HfTi3Cr2Si4 (Amm2)

This crystal was built from Hf2CrSi2 (P4/mbm) by replacing 75% of the Hf by Ti in an ordered pattern.

Structure relaxed by PBEsol in a DFT program. Relaxed separately: the hybrid HSE06, the machine-learned potential SevenNet-0 and r2SCAN.

Computing times, on virtual CPUs of a shared Intel Xeon server
Method | k-points | One run
PBEsol | 5×5×8 | 73 s on 1 CPU
r2SCAN | 5×5×8 | 1.9 min on 1 CPU
HSE06 | 5×5×8 | 3.9 min on 6 CPUs
SevenNet-0 | n/a | under 1 s on 1 CPU
One run is the wall time to compute the 10-atom cell from scratch, at fixed geometry with those k-points, plus any analysis of its bands, orbitals and charges, which differs between methods.

PBEsol: This metal's shear constants change too much with the k-mesh or smearing to give. The properties listed below are for a state with no moment on Cr. HSE06 tends to make a metal's bands too wide and its moments too large, so a GGA is often nearer to measurement. The density of states is a broadened average over interpolated bands, and can be 20% or more from the value at the Fermi level itself.

The crystal is orthorhombic (Amm2). Its primitive cell in POSCAR format:
HfTi3Cr2Si4
1.0
6.3018 -0.0551 0
-0.0551 6.3018 0
0 0 3.5969
Si Cr Ti Hf
4 2 3 1
Direct
0.3563 0.8715 0.5
0.6285 0.1437 0.5
0.1365 0.3635 0.5
0.8755 0.6245 0.5
0.9968 0.0012 0.5
0.4988 0.5032 0.5
0.174 0.6652 0
0.8348 0.326 0
0.3266 0.1734 0
0.6723 0.8277 0

Formation energy (eV/atom): PBEsol gives −0.671, HSE06 gives −0.473, SevenNet-0 gives −0.692, r2SCAN gives −0.590
Volume per atom (Å³): PBEsol gives 14.28, HSE06 gives 14.39, SevenNet-0 gives 14.75, r2SCAN gives 14.52
Bulk modulus (GPa): PBEsol gives 175, SevenNet-0 gives 166
Density of states within 0.4 eV of E_F (states/eV per atom): PBEsol gives 0.60, HSE06 gives 0.32, r2SCAN gives 0.51

It has no band gap in PBEsol, and the states at the Fermi level are mainly Cr d and Ti d. It has none in HSE06 either.

At 0 K, PBEsol finds no imaginary vibration at the zone centre, though r2SCAN finds it unstable against strain.